Relaxed structures from a DFT study of S on O's site in Si2ON2 (Cmc21)

They can include metastable forms and reference structures, such as a clean host or a free molecule. Learned potentials proposed many of the starting structures, and made any amorphous part.

A periodic cell (N64O31SSi64), relaxed in r2SCAN:
160
Lattice="-8.8846 0 9.712 8.8846 0 9.712 -8.8846 11.0019 0" pbc="T T T"
N -6.379 7.561 0.753
Si -2.962 1.922 2.447
Si -1.578 4.663 2.425
Si -6.017 7.427 2.429
Si -7.303 10.19 2.416
O -8.885 9.892 2.649
O -4.445 7.104 2.673
N -1.996 0.685 3.169
N 1.997 0.684 3.169
N -2.517 3.428 3.174
N -6.943 6.19 3.187
N -6.397 8.936 3.179
Si -1.579 0.831 4.833
Si 1.58 0.831 4.833
Si -1.572 6.33 4.845
Si -6.015 3.582 4.853
Si -2.87 3.581 4.852
Si -7.313 6.328 4.862
Si -11.75 9.082 4.852
Si -6.019 9.082 4.853
O 0 1.145 5.037
O -4.442 3.904 5.102
O -8.884 6.654 5.108
O -4.446 9.405 5.1
N -6.38 2.068 5.602
N -2.479 2.077 5.605
N 2.479 2.077 5.605
N -6.94 4.818 5.616
N -1.944 4.823 5.602
N -6.388 7.572 5.611
N -2.503 7.567 5.603
N -10.827 10.326 5.604
N -6.942 10.326 5.604
Si -5.98 1.931 7.266
Si -2.838 1.927 7.278
Si 2.838 1.927 7.278
Si -7.311 4.661 7.291
Si -1.57 4.679 7.273
Si 1.57 4.679 7.273
Si -11.748 7.42 7.284
Si -6.021 7.42 7.285
Si -2.874 7.416 7.275
Si -10.454 10.173 7.277
Si -7.315 10.173 7.277
Si -1.582 10.176 7.289
O -4.41 1.611 7.508
O 4.41 1.611 7.507
O -8.885 4.33 7.53
O 0 4.363 7.512
O -4.447 7.097 7.526
O -8.885 9.836 7.517
N -6.862 0.668 8.034
N -1.927 0.68 8.039
N 1.928 0.68 8.039
N -6.356 3.431 8.042
N -2.462 3.426 8.039
N 2.463 3.427 8.039
N -10.824 6.176 8.042
N -6.945 6.176 8.042
N -1.948 6.18 8.035
N 1.948 6.18 8.035
N -11.376 8.931 8.035
N -6.393 8.931 8.035
N -2.495 8.921 8.035
Si -1.571 0.828 9.716
Si 1.572 0.828 9.715
Si -7.115 0.853 9.718
Si 7.115 0.854 9.718
Si -5.925 3.597 9.707
Si -2.826 3.596 9.71
Si 2.826 3.596 9.71
Si 5.925 3.598 9.706
Si -10.46 6.305 9.718
Si -7.308 6.304 9.718
Si -1.562 6.337 9.705
Si 1.562 6.337 9.705
Si -14.885 9.06 9.703
Si -11.742 9.072 9.709
Si -6.027 9.072 9.709
Si -2.884 9.06 9.703
O -4.376 4.031 9.919
O 4.376 4.032 9.919
O 0 6.715 9.934
O -13.316 9.391 9.947
O -4.453 9.391 9.947
O 0 1.157 9.971
O -8.884 6.603 9.978
S -8.884 1.821 10.264
N -6.091 2.041 10.45
N 6.09 2.041 10.449
N -2.505 2.073 10.471
N 2.505 2.073 10.471
N -10.852 4.792 10.466
N -6.917 4.791 10.467
N -1.879 4.819 10.465
N 1.879 4.819 10.465
N -11.374 7.562 10.465
N -6.395 7.562 10.465
N -2.505 7.561 10.465
N -15.797 10.316 10.456
N -10.827 10.319 10.467
N -6.942 10.319 10.467
N -1.972 10.317 10.456
Si -7.307 4.663 12.137
Si -1.558 4.686 12.148
Si 1.558 4.686 12.148
Si -11.756 7.423 12.138
Si -6.013 7.423 12.138
Si -2.867 7.427 12.141
Si -10.448 10.166 12.139
Si -7.322 10.166 12.139
Si -1.582 10.191 12.128
Si -5.923 1.922 12.16
Si -2.828 1.927 12.158
Si 2.828 1.927 12.157
O -8.885 4.374 12.4
O 0 4.354 12.436
O -4.44 7.104 12.385
O -8.885 9.796 12.372
O -4.376 1.588 12.511
O 4.376 1.588 12.51
N -1.885 0.686 12.893
N 1.886 0.685 12.892
N -6.368 3.428 12.886
N -2.482 3.445 12.895
N 2.483 3.445 12.895
N -10.834 6.179 12.887
N -6.935 6.179 12.887
N -1.941 6.191 12.898
N -11.391 8.937 12.892
N -6.379 8.937 12.892
N -2.487 8.936 12.891
Si -1.563 0.826 14.577
Si 1.563 0.826 14.577
Si -6.015 3.581 14.564
Si -2.869 3.583 14.565
Si -7.311 6.33 14.557
Si -1.571 6.328 14.574
Si -11.758 9.079 14.566
Si -6.011 9.079 14.566
O -4.442 3.904 14.813
O -8.884 6.659 14.803
O -4.438 9.405 14.811
O 0 1.159 14.866
N -2.504 2.068 15.314
N -6.941 4.823 15.314
N -1.944 4.818 15.328
N -6.381 7.567 15.315
N -2.496 7.572 15.323
N -10.825 10.315 15.323
N -6.944 10.315 15.323
Si -2.905 1.931 16.978
Si -1.574 4.661 17.003
Si -6.01 7.416 16.988
Si -7.303 10.176 17.002
O -4.437 7.097 17.238
O -8.885 9.906 17.263
N -2.023 0.668 17.746
N -6.389 8.921 17.747
N -2.529 3.432 17.753

A periodic cell (N64O31SSi64, charge -2), relaxed in r2SCAN:
160
Lattice="-8.8846 0 9.712 8.8846 0 9.712 -8.8846 11.0019 0" pbc="T T T"
N -6.385 7.579 0.739
Si -2.878 1.893 2.397
Si -1.583 4.666 2.424
Si -6.02 7.439 2.409
Si -7.322 10.184 2.394
O -4.447 7.106 2.66
O -8.885 9.858 2.726
N -1.953 0.673 3.189
N 1.953 0.673 3.189
N -2.482 3.409 3.179
N -6.94 6.191 3.165
N -6.394 8.936 3.176
Si -1.573 0.822 4.849
Si 1.573 0.822 4.849
Si -2.851 3.561 4.845
Si -7.304 6.33 4.84
Si -11.746 9.082 4.843
Si -6.023 9.082 4.843
Si -5.995 3.575 4.851
Si -1.575 6.326 4.856
O 0 1.146 5.106
O -4.421 3.89 5.085
O -8.884 6.635 5.072
O -4.447 9.397 5.092
N -6.385 2.074 5.607
N -2.494 2.06 5.617
N 2.494 2.06 5.617
N -6.88 4.842 5.592
N -1.937 4.812 5.609
N -6.396 7.577 5.608
N -2.497 7.57 5.612
N -10.829 10.318 5.615
N -6.941 10.318 5.615
Si -6.053 1.906 7.304
Si -2.893 1.916 7.283
Si 2.893 1.916 7.283
O -8.885 4.466 7.28
Si -7.288 4.68 7.258
Si -1.576 4.668 7.284
Si 1.576 4.668 7.284
Si -11.753 7.425 7.281
Si -6.017 7.426 7.281
Si -2.868 7.44 7.29
Si -10.461 10.177 7.286
Si -7.309 10.178 7.286
Si -1.558 10.187 7.292
O -4.462 1.577 7.518
O 4.462 1.576 7.518
O 0 4.348 7.535
O -4.442 7.104 7.517
O -8.885 9.86 7.534
N -7.018 0.693 8.026
N -1.954 0.682 8.042
N 1.953 0.683 8.043
N -2.504 3.426 8.038
N 2.504 3.427 8.038
N -6.343 3.457 8.016
N -10.838 6.184 8.04
N -6.931 6.185 8.041
N -1.946 6.183 8.032
N 1.946 6.184 8.032
N -11.383 8.934 8.038
N -6.386 8.935 8.038
N -2.505 8.947 8.036
S -8.883 2.788 9.534
Si -1.577 0.826 9.714
Si 1.577 0.826 9.714
Si -7.68 0.954 9.693
Si 7.68 0.955 9.693
Si -6.028 3.522 9.723
Si 6.028 3.521 9.723
Si -2.879 3.573 9.712
Si 2.879 3.573 9.712
Si -10.471 6.309 9.716
Si -7.299 6.309 9.716
Si -1.579 6.336 9.707
Si 1.578 6.336 9.707
Si -14.93 9.136 9.721
Si -11.764 9.081 9.711
Si -6.006 9.082 9.711
Si -2.839 9.136 9.721
O 0 1.144 9.949
O 0 6.643 9.948
O -4.444 3.878 9.955
O 4.444 3.878 9.956
O -8.885 6.597 9.955
O -13.331 9.402 9.951
O -4.438 9.402 9.951
N -6.321 1.988 10.452
N 6.321 1.987 10.452
N -2.492 2.068 10.473
N 2.491 2.068 10.473
N -10.912 4.84 10.492
N -6.857 4.84 10.493
N -1.947 4.819 10.458
N 1.947 4.82 10.458
N -11.37 7.579 10.468
N -6.4 7.579 10.468
N -2.5 7.579 10.45
N -15.857 10.343 10.46
N -10.831 10.32 10.469
N -6.938 10.32 10.469
N -1.912 10.344 10.46
Si -6.007 1.894 12.109
Si -2.87 1.921 12.147
Si 2.869 1.922 12.147
Si -7.302 4.667 12.136
Si -1.577 4.678 12.132
Si 1.576 4.678 12.132
Si -11.756 7.422 12.137
Si -6.013 7.423 12.137
Si -2.865 7.439 12.121
Si -10.458 10.175 12.142
Si -7.312 10.175 12.142
Si -1.563 10.184 12.106
O -4.43 1.597 12.434
O 4.429 1.597 12.433
O -8.885 4.415 12.401
O 0 4.353 12.371
O -4.438 7.106 12.372
O -8.885 9.84 12.378
N -1.931 0.685 12.895
N 1.931 0.685 12.895
N -6.402 3.409 12.891
N -2.497 3.437 12.89
N 2.497 3.437 12.89
N -10.845 6.18 12.902
N -6.924 6.18 12.902
N -1.945 6.191 12.877
N -11.384 8.934 12.894
N -6.385 8.934 12.894
N -2.491 8.936 12.888
Si -1.575 0.829 14.576
Si 1.575 0.829 14.576
Si -6.033 3.561 14.557
Si -2.889 3.575 14.563
Si -7.309 6.327 14.568
Si -1.581 6.33 14.552
Si -11.754 9.081 14.569
Si -6.015 9.082 14.569
O 0 1.151 14.806
O -4.463 3.89 14.797
O -8.884 6.653 14.81
O -4.438 9.397 14.804
N -2.5 2.074 15.32
N -6.948 4.812 15.321
N -2.005 4.842 15.303
N -6.387 7.571 15.324
N -2.489 7.577 15.32
N -10.836 10.321 15.319
N -6.933 10.321 15.319
Si -2.832 1.905 17.016
Si -1.597 4.679 16.97
Si -6.017 7.44 17.002
Si -7.326 10.188 17.004
O -4.442 7.104 17.229
O -8.885 9.758 17.171
N -1.866 0.692 17.738
N -2.541 3.456 17.727
N -6.379 8.947 17.748

A periodic cell (N64O31SSi64, charge -1, atomic moments summing to 0.4 μB), relaxed in r2SCAN:
160
Lattice="-8.8846 0 9.712 8.8846 0 9.712 -8.8846 11.0019 0" pbc="T T T"
N -6.386 7.573 0.747
Si -2.934 1.9 2.393
Si -1.577 4.662 2.424
Si -6.025 7.433 2.421
Si -7.306 10.191 2.425
O -4.453 7.106 2.664
O -8.882 9.897 2.705
N -2 0.676 3.181
N 2.003 0.679 3.181
N -2.502 3.41 3.161
N -6.944 6.189 3.181
N -6.402 8.931 3.185
Si -1.579 0.829 4.835
Si 1.582 0.831 4.835
Si -2.865 3.569 4.836
Si -1.575 6.328 4.841
Si -6.011 3.581 4.85
Si -7.31 6.327 4.857
Si -11.742 9.075 4.853
Si -6.023 9.078 4.853
O 0.001 1.147 5.055
O -4.436 3.905 5.086
O -8.883 6.65 5.102
O -4.449 9.395 5.093
N -6.381 2.074 5.6
N -2.487 2.071 5.607
N 2.489 2.074 5.607
N -6.934 4.82 5.612
N -1.943 4.817 5.595
N -6.391 7.569 5.613
N -2.497 7.57 5.605
N -10.824 10.322 5.608
N -6.941 10.324 5.609
Si -6.009 1.919 7.279
Si -2.861 1.924 7.276
Si 2.863 1.926 7.277
Si -7.304 4.662 7.288
Si -1.571 4.676 7.268
Si 1.576 4.678 7.269
Si -11.75 7.418 7.285
Si -6.016 7.42 7.285
Si -2.866 7.433 7.28
Si -10.455 10.175 7.28
Si -7.311 10.177 7.28
O -4.431 1.599 7.509
O 4.433 1.6 7.509
O -8.882 4.344 7.516
O 0.002 4.359 7.51
O -4.441 7.103 7.523
O -8.883 9.849 7.527
N -6.952 0.69 8.013
N -1.939 0.682 8.037
N 1.941 0.684 8.037
N -6.361 3.434 8.037
N -2.477 3.429 8.033
N 2.482 3.432 8.034
N -10.827 6.175 8.039
N -6.939 6.177 8.04
N -1.944 6.184 8.028
N 1.947 6.186 8.029
N -11.377 8.93 8.035
N -6.387 8.932 8.035
N -2.495 8.939 8.037
Si -7.383 0.842 9.701
Si -1.573 0.826 9.711
Si 1.576 0.828 9.711
Si 7.4 0.833 9.696
Si -5.95 3.549 9.713
Si 5.958 3.544 9.713
Si -2.843 3.591 9.707
Si 2.849 3.593 9.707
Si -10.461 6.297 9.716
Si -7.305 6.3 9.716
Si -1.566 6.337 9.701
Si 1.57 6.339 9.702
Si -14.906 9.096 9.714
Si -11.752 9.072 9.708
Si -6.013 9.073 9.708
Si -2.859 9.094 9.714
O -4.395 3.992 9.932
O 4.403 3.986 9.933
O 0.002 6.684 9.937
O 0.001 1.143 9.957
O -8.883 6.609 9.967
O -13.323 9.395 9.951
O -4.442 9.394 9.95
N -6.13 1.988 10.409
N 6.143 1.984 10.407
S -8.878 2.092 10.472
N -2.495 2.074 10.467
N 2.496 2.076 10.467
N -10.847 4.787 10.465
N -6.916 4.79 10.466
N -1.903 4.822 10.46
N 1.91 4.825 10.46
N -11.376 7.559 10.462
N -6.39 7.562 10.463
N -2.497 7.569 10.459
N -15.82 10.327 10.478
N -10.829 10.317 10.464
N -6.936 10.319 10.465
N -1.947 10.322 10.48
Si -5.944 1.903 12.109
Si -2.838 1.926 12.149
Si 2.842 1.928 12.148
Si -7.304 4.663 12.136
Si -1.562 4.682 12.138
Si 1.567 4.684 12.138
Si -11.764 7.421 12.133
Si -6.002 7.423 12.134
Si -2.856 7.43 12.133
Si -10.451 10.169 12.137
Si -7.315 10.17 12.137
Si -1.575 10.188 12.137
O 0.003 4.35 12.4
O -4.428 7.106 12.377
O -8.883 9.813 12.37
O -4.388 1.595 12.474
O 4.393 1.595 12.469
O -8.883 4.449 12.454
N -1.898 0.686 12.886
N 1.903 0.687 12.886
N -6.376 3.414 12.874
N -2.481 3.442 12.891
N 2.486 3.444 12.891
N -10.856 6.176 12.888
N -6.911 6.178 12.889
N -1.937 6.187 12.893
N -11.39 8.934 12.885
N -6.375 8.936 12.886
N -2.478 8.927 12.898
Si -6.014 3.572 14.549
Si -1.569 0.826 14.571
Si 1.573 0.828 14.571
Si -2.868 3.579 14.562
Si -7.306 6.33 14.554
Si -1.57 6.325 14.569
Si -11.759 9.079 14.561
Si -6.006 9.082 14.562
O 0.002 1.147 14.835
O -4.442 3.905 14.798
O -8.883 6.655 14.79
O -4.431 9.395 14.806
N -2.501 2.071 15.311
N -6.936 4.82 15.308
N -1.945 4.818 15.323
N -6.385 7.573 15.317
N -2.491 7.566 15.325
N -10.845 10.322 15.311
N -6.919 10.325 15.313
Si -2.873 1.916 16.99
Si -1.576 4.66 17
Si -6.015 7.435 16.993
Si -10.446 10.178 16.987
Si -7.32 10.18 16.989
O -8.882 9.778 17.127
O -4.441 7.104 17.235
N -1.933 0.686 17.722
N -2.518 3.43 17.748
N -6.385 8.942 17.749

A periodic cell (N32O15SSi32, charge -2), relaxed in r2SCAN:
80
Lattice="8.8846 -5.5009 0 -8.8846 -5.5009 0 0 -5.5009 -9.712" pbc="T T T"
O -4.505 -12.514 -9.568
O 4.538 -12.515 -9.574
O 0.015 -9.938 -9.477
S 0.017 -14.633 -9.301
N -6.972 -11.684 -8.987
N -1.973 -11.724 -8.996
N 2.006 -11.72 -8.994
N 7.006 -11.69 -8.988
N -6.072 -8.974 -9.01
N 6.1 -8.981 -9.014
N -2.465 -8.948 -8.99
N 2.493 -8.944 -8.987
Si -1.566 -11.862 -7.329
Si 1.595 -11.86 -7.328
Si -5.913 -9.113 -7.297
Si 5.941 -9.116 -7.301
Si -2.758 -9.033 -7.297
Si 2.786 -9.029 -7.295
Si -1.142 -6.308 -7.255
Si 1.167 -6.304 -7.253
O 0.015 -12.169 -7.1
O -4.329 -9.32 -6.957
O 4.357 -9.318 -6.957
N -2.497 -13.089 -6.591
N 2.528 -13.084 -6.587
N -6.922 -10.304 -6.604
N -1.892 -10.342 -6.575
N 1.92 -10.34 -6.575
N 6.951 -10.306 -6.611
N -2.258 -7.569 -6.564
N 2.285 -7.564 -6.563
O 0.004 -6.199 -5.825
Si -1.439 -4.719 -4.954
Si -1.563 -10.205 -4.896
Si 1.592 -10.2 -4.896
Si -5.967 -7.464 -4.917
Si 6.004 -7.473 -4.919
Si -2.775 -7.41 -4.934
Si 2.809 -7.409 -4.934
Si 1.489 -4.705 -4.944
O -4.379 -7.149 -4.751
O 4.415 -7.157 -4.75
O 0.015 -9.937 -4.611
O 0.022 -4.109 -4.489
N -6.375 -8.958 -4.17
N 6.418 -8.967 -4.175
N -1.991 -11.703 -4.148
N 2.026 -11.696 -4.147
N -2.448 -8.932 -4.147
N 2.476 -8.927 -4.145
N -1.98 -6.148 -4.095
N 2.014 -6.144 -4.096
Si -2.88 -9.074 -2.493
Si 2.914 -9.071 -2.491
Si -7.274 -6.326 -2.48
Si -1.568 -6.342 -2.461
Si 1.599 -6.338 -2.461
Si 7.309 -6.329 -2.48
Si -2.808 -3.595 -2.504
Si 2.844 -3.59 -2.498
O 0.017 -12.06 -2.285
O -4.457 -9.376 -2.262
O 4.49 -9.375 -2.268
O 0.016 -6.664 -2.241
N -2.023 -10.346 -1.721
N 2.056 -10.344 -1.721
N -6.432 -7.603 -1.71
N -2.498 -7.585 -1.702
N 2.531 -7.58 -1.703
N 6.468 -7.608 -1.714
N -1.929 -4.839 -1.694
N 1.96 -4.835 -1.694
Si -2.953 -7.433 -0.043
Si 2.984 -7.429 -0.044
Si -7.094 -4.676 -0.023
Si -1.57 -4.71 -0.026
Si 1.601 -4.706 -0.026
Si 7.127 -4.681 -0.023
Si -2.773 -1.914 -0.027
Si 2.805 -1.91 -0.023

A periodic cell (N32O15SSi32), relaxed in HSE06:
80
Lattice="8.8846 -5.5009 0 -8.8846 -5.5009 0 0 -5.5009 -9.712" pbc="T T T"
O -4.507 -12.502 -9.532
O 4.507 -12.5 -9.535
O 0 -9.908 -9.452
S 0 -14.657 -9.2
N -6.968 -11.686 -8.975
N -1.979 -11.712 -8.962
N 1.979 -11.712 -8.961
N 6.968 -11.687 -8.975
N -6.103 -8.963 -8.979
N 6.104 -8.963 -8.978
N -2.49 -8.944 -8.961
N 2.488 -8.944 -8.961
Si -1.571 -11.849 -7.295
Si 1.57 -11.849 -7.295
Si -5.923 -9.076 -7.273
Si -2.823 -9.079 -7.277
Si 2.823 -9.079 -7.277
Si 5.922 -9.077 -7.273
Si -1.569 -6.3 -7.296
Si 1.568 -6.3 -7.296
O -0.001 -12.172 -7.054
O 0 -6.588 -7.024
O -4.374 -9.398 -6.933
O 4.374 -9.398 -6.934
N -2.516 -13.075 -6.542
N 2.515 -13.074 -6.542
N -6.878 -10.314 -6.545
N -1.901 -10.328 -6.541
N 1.9 -10.328 -6.541
N 6.877 -10.315 -6.545
N -2.46 -7.565 -6.541
N 2.46 -7.564 -6.541
Si -1.565 -10.178 -4.863
Si 1.565 -10.178 -4.863
Si -6.013 -7.425 -4.866
Si -2.865 -7.422 -4.875
Si 2.865 -7.421 -4.875
Si 6.013 -7.426 -4.866
Si -1.579 -4.676 -4.883
Si 1.579 -4.676 -4.884
O 0 -4.371 -4.684
O 0 -9.855 -4.585
O -4.439 -7.113 -4.631
O 4.439 -7.113 -4.63
N -1.953 -11.683 -4.111
N 1.954 -11.683 -4.111
N -6.417 -8.926 -4.112
N -2.494 -8.932 -4.119
N 2.494 -8.931 -4.12
N 6.417 -8.926 -4.112
N -1.954 -6.178 -4.11
N 1.954 -6.178 -4.11
Si -2.91 -9.074 -2.458
Si 2.909 -9.073 -2.459
Si -1.573 -6.35 -2.439
Si 1.572 -6.35 -2.439
Si -7.304 -6.319 -2.439
Si 7.304 -6.319 -2.439
Si -2.83 -3.589 -2.443
Si 2.829 -3.589 -2.444
O 0 -12.061 -2.195
O -4.48 -9.383 -2.223
O 4.479 -9.382 -2.223
O -0.001 -6.682 -2.218
N -2.044 -10.342 -1.682
N 2.044 -10.341 -1.683
N -6.448 -7.598 -1.678
N -2.522 -7.579 -1.681
N 2.52 -7.578 -1.681
N 6.449 -7.599 -1.678
N -1.933 -4.841 -1.676
N 1.932 -4.841 -1.677
Si -2.953 -7.414 -0.018
Si 2.953 -7.413 -0.018
Si -1.576 -4.705 -0.002
Si 1.575 -4.705 -0.002
Si -7.122 -4.644 -0.006
Si 7.123 -4.644 -0.006
Si -2.831 -1.934 -0.018
Si 2.83 -1.934 -0.017

A periodic cell (N32O15SSi32, charge -1, net moment 1 μB), relaxed in HSE06:
80
Lattice="8.8846 -5.5009 0 -8.8846 -5.5009 0 0 -5.5009 -9.712" pbc="T T T"
Si -1.586 -10.203 -9.71
Si 1.578 -10.196 -9.709
O -4.485 -12.536 -9.509
O 4.489 -12.521 -9.514
O -0.004 -9.907 -9.464
S 0.009 -14.421 -8.952
N -1.976 -11.715 -8.962
N 1.977 -11.705 -8.96
N -6.148 -9.005 -9.018
N 6.165 -9.018 -9.023
N -2.493 -8.937 -8.962
N 2.48 -8.927 -8.961
N -6.963 -11.672 -8.948
N 6.969 -11.685 -8.947
Si -1.576 -11.842 -7.294
Si 1.574 -11.836 -7.293
Si -5.952 -9.086 -7.321
Si -2.844 -9.074 -7.283
Si 2.842 -9.068 -7.284
Si 5.954 -9.097 -7.328
Si -1.569 -6.306 -7.288
Si 1.571 -6.298 -7.287
O -0.001 -12.076 -6.992
O -4.398 -9.377 -6.957
O 4.397 -9.381 -6.971
O 0.002 -6.584 -6.992
N -2.498 -13.093 -6.556
N 2.499 -13.082 -6.552
N -6.877 -10.314 -6.531
N -1.943 -10.329 -6.54
N 1.938 -10.321 -6.539
N 6.874 -10.324 -6.532
N -2.453 -7.574 -6.531
N 2.46 -7.566 -6.532
Si -1.578 -10.182 -4.868
Si 1.572 -10.174 -4.867
Si -6.011 -7.425 -4.88
Si -2.859 -7.427 -4.87
Si 2.859 -7.419 -4.869
Si 6.012 -7.435 -4.884
Si -1.584 -4.673 -4.878
Si 1.582 -4.665 -4.877
O -0.001 -4.366 -4.672
O -0.003 -9.871 -4.618
O -4.435 -7.116 -4.648
O 4.437 -7.12 -4.646
N -1.98 -11.682 -4.123
N 1.983 -11.67 -4.117
N -6.414 -8.915 -4.102
N -2.489 -8.93 -4.112
N 2.478 -8.919 -4.111
N 6.407 -8.926 -4.104
N -1.955 -6.176 -4.104
N 1.959 -6.167 -4.102
Si 7.317 -6.324 -2.453
Si -2.88 -9.085 -2.441
Si 2.874 -9.076 -2.44
Si -7.321 -6.316 -2.449
Si -1.58 -6.338 -2.432
Si 1.578 -6.331 -2.431
Si -2.854 -3.573 -2.433
Si 2.848 -3.566 -2.431
O -0.001 -12.2 -2.332
O -4.462 -9.382 -2.22
O 4.454 -9.385 -2.223
O 0 -6.647 -2.213
N -1.955 -10.324 -1.708
N 1.945 -10.313 -1.702
N -6.423 -7.567 -1.673
N -2.51 -7.575 -1.682
N 2.512 -7.566 -1.679
N 6.423 -7.577 -1.675
N -1.95 -4.829 -1.673
N 1.942 -4.821 -1.673
Si -2.929 -7.462 -0.008
Si 2.935 -7.448 -0.006
Si -7.381 -4.657 -0.021
Si 7.406 -4.675 -0.031
Si -2.833 -1.906 -0.003
Si 2.834 -1.901 -0.002

A periodic cell (N32O15SSi32, charge -2), relaxed in HSE06:
80
Lattice="8.8846 -5.5009 0 -8.8846 -5.5009 0 0 -5.5009 -9.712" pbc="T T T"
Si -2.868 -12.995 -9.695
Si 2.869 -12.99 -9.695
Si -1.594 -10.203 -9.696
Si 1.591 -10.201 -9.697
Si -2.844 -7.39 -9.69
Si 2.843 -7.388 -9.689
O -4.448 -12.66 -9.467
O 4.448 -12.653 -9.474
O -0.001 -9.946 -9.473
N -6.959 -11.661 -8.963
N 6.96 -11.665 -8.963
N -6.328 -9.021 -8.965
N 6.328 -9.025 -8.963
N -2.04 -11.677 -8.924
N 2.039 -11.674 -8.923
N -2.471 -8.93 -8.946
N 2.465 -8.927 -8.946
Si -1.585 -11.85 -7.284
Si 1.585 -11.848 -7.283
Si -6.003 -9.114 -7.313
Si -2.86 -9.085 -7.28
Si 2.858 -9.083 -7.282
Si 6.002 -9.118 -7.311
Si -1.569 -6.329 -7.319
Si 1.569 -6.327 -7.318
O 0 -12.103 -7.037
O -4.427 -9.394 -6.998
O 4.424 -9.394 -7.001
O 0 -6.636 -7.002
N -2.471 -13.113 -6.523
N 2.472 -13.11 -6.522
N -6.92 -10.339 -6.523
N -1.959 -10.342 -6.516
N 1.957 -10.339 -6.516
N 6.918 -10.343 -6.521
N -2.475 -7.582 -6.526
N 2.476 -7.58 -6.525
Si 6.037 -7.45 -4.859
Si -6.037 -7.448 -4.858
Si -2.88 -7.446 -4.864
Si 2.881 -7.443 -4.864
Si -1.586 -4.695 -4.86
Si 1.584 -4.693 -4.862
Si -1.578 -10.19 -4.847
Si 1.578 -10.189 -4.848
O 0 -9.877 -4.626
O -4.459 -7.15 -4.64
O 4.46 -7.149 -4.64
O -0.001 -4.41 -4.636
N -1.954 -11.697 -4.096
N 1.955 -11.695 -4.094
N -6.413 -8.94 -4.08
N -2.486 -8.94 -4.092
N 2.485 -8.938 -4.094
N 6.411 -8.942 -4.079
N -2.024 -6.174 -4.1
N 2.025 -6.171 -4.099
Si -2.833 -9.11 -2.403
Si 2.832 -9.107 -2.405
O 0 -6.53 -2.438
Si -7.32 -6.335 -2.411
Si -1.601 -6.332 -2.44
Si 1.6 -6.331 -2.44
Si 7.321 -6.337 -2.413
Si -2.885 -3.583 -2.41
Si 2.884 -3.582 -2.41
O 0 -12.246 -2.243
O -4.425 -9.426 -2.208
O 4.424 -9.424 -2.208
N -1.879 -10.332 -1.678
N 1.879 -10.329 -1.68
N -6.379 -7.576 -1.663
N -2.539 -7.563 -1.687
N 2.538 -7.561 -1.687
N 6.381 -7.578 -1.663
N -1.971 -4.835 -1.655
N 1.969 -4.832 -1.657
S 0.004 -8.252 -0.21
Si -1.217 -10.057 -0.015
Si 1.216 -10.056 -0.017

A periodic cell (N32O15SSi32, charge +1, net moment 1 μB), relaxed in HSE06:
80
Lattice="8.8846 -5.5009 0 -8.8846 -5.5009 0 0 -5.5009 -9.712" pbc="T T T"
O -4.513 -12.523 -9.522
O 4.513 -12.52 -9.524
O 0 -9.908 -9.443
N -6.969 -11.688 -8.963
N -1.977 -11.713 -8.959
N 1.977 -11.713 -8.958
N 6.969 -11.689 -8.964
N -2.489 -8.953 -8.954
N 2.486 -8.953 -8.954
N -6.146 -8.945 -8.948
N 6.148 -8.945 -8.948
Si -1.57 -11.855 -7.291
Si 1.57 -11.855 -7.29
Si -2.822 -9.091 -7.27
Si 2.821 -9.09 -7.27
Si -1.571 -6.313 -7.277
Si 1.571 -6.313 -7.277
Si -5.924 -9.077 -7.242
Si 5.924 -9.078 -7.242
O 0 -12.23 -7.091
O 0 -6.606 -7.036
O -4.376 -9.422 -6.938
O 4.376 -9.423 -6.941
N -2.526 -13.07 -6.533
N 2.525 -13.07 -6.533
N -6.911 -10.308 -6.547
N -1.883 -10.332 -6.538
N 1.883 -10.331 -6.538
N 6.91 -10.308 -6.546
N -2.475 -7.567 -6.539
N 2.475 -7.567 -6.538
Si -1.56 -10.175 -4.858
Si 1.56 -10.176 -4.858
Si -6.009 -7.423 -4.856
Si -2.869 -7.418 -4.871
Si 2.869 -7.418 -4.87
Si 6.009 -7.423 -4.857
Si -1.573 -4.674 -4.872
Si 1.573 -4.674 -4.873
O 0 -4.361 -4.657
O 0 -9.847 -4.562
O -4.439 -7.105 -4.612
O 4.439 -7.106 -4.611
N -1.946 -11.685 -4.111
N 1.946 -11.684 -4.109
N -6.411 -8.928 -4.111
N -2.503 -8.933 -4.119
N 2.502 -8.932 -4.12
N 6.41 -8.928 -4.111
N -1.949 -6.18 -4.111
N 1.948 -6.18 -4.11
Si -2.934 -9.058 -2.47
Si 2.933 -9.058 -2.471
Si -1.57 -6.351 -2.441
Si 1.569 -6.351 -2.44
Si -7.304 -6.332 -2.445
Si 7.304 -6.332 -2.446
Si -2.82 -3.594 -2.442
Si 2.819 -3.594 -2.442
O -0.001 -12.011 -2.169
O -4.491 -9.379 -2.203
O 4.49 -9.38 -2.203
O 0 -6.697 -2.211
N -2.085 -10.352 -1.686
N 2.084 -10.352 -1.686
N -6.461 -7.603 -1.67
N -2.521 -7.581 -1.677
N 2.519 -7.581 -1.675
N 6.46 -7.603 -1.672
N -1.925 -4.845 -1.674
N 1.925 -4.845 -1.674
S 0 -9.113 -0.036
Si -2.954 -7.398 -0.017
Si 2.955 -7.398 -0.016
Si -7.017 -4.678 -0.012
Si -1.571 -4.707 0.001
Si 1.57 -4.707 0.001
Si 7.017 -4.678 -0.013
Si -2.825 -1.954 -0.013
Si 2.824 -1.954 -0.011
